Relaxed structures: NbVN2

A uniaxial stress strained NbVN2 along [1-100]. Positive strain is tensile. Indices refer to the conventional cell of the ordered crystal (P3m1). The atoms and the rest of the lattice relaxed, so that the only stress is the imposed one.

NbVN2 (P3m1), -1% uniaxial strain along [1-100], relaxed in PBE (VASP):
{"group": "Cm", "cell": {"a": 5.327, "b": 3.126, "c": 5.732, "beta": 90.17}, "sites": [["N", "2a", 0.1708, 0.5, 0.8848], ["N", "2a", 0.3287, 0, 0.3363], ["Nb", "2a", 0.1664, 0.5, 0.5336], ["V", "2a", 0.3342, 0, 0.0153]]}

NbVN2 (P3m1), +1% uniaxial strain along [1-100], relaxed in PBE (VASP):
{"group": "Cm", "cell": {"a": 5.435, "b": 3.089, "c": 5.711, "beta": 90.07}, "sites": [["N", "2a", 0.163, 0.5, 0.3371], ["N", "2a", 0.3367, 0, 0.8855], ["Nb", "2a", 0.3333, 0, 0.5331], ["V", "2a", 0.167, 0.5, 0.0144]]}

NbVN2 (P3m1), +2% uniaxial strain along [1-100], relaxed in PBE (VASP):
{"group": "Cm", "cell": {"a": 5.489, "b": 3.074, "c": 5.698, "beta": 90.05}, "sites": [["N", "2a", 0.1603, 0.5, 0.3374], ["N", "2a", 0.3392, 0, 0.8859], ["Nb", "2a", 0.3336, 0, 0.5328], ["V", "2a", 0.1668, 0.5, 0.0139]]}

NbVN2 (P3m1), +2% uniaxial strain along [1-100], other dimensions held, relaxed in PBE (VASP):
{"group": "Cm", "cell": {"a": 5.489, "b": 3.107, "c": 5.722, "beta": 90.0}, "sites": [["N", "2a", 0.1627, 0.5, 0.6623], ["N", "2a", 0.3371, 0, 0.1143], ["Nb", "2a", 0.3336, 0, 0.4674], ["V", "2a", 0.1666, 0.5, 0.9861]]}
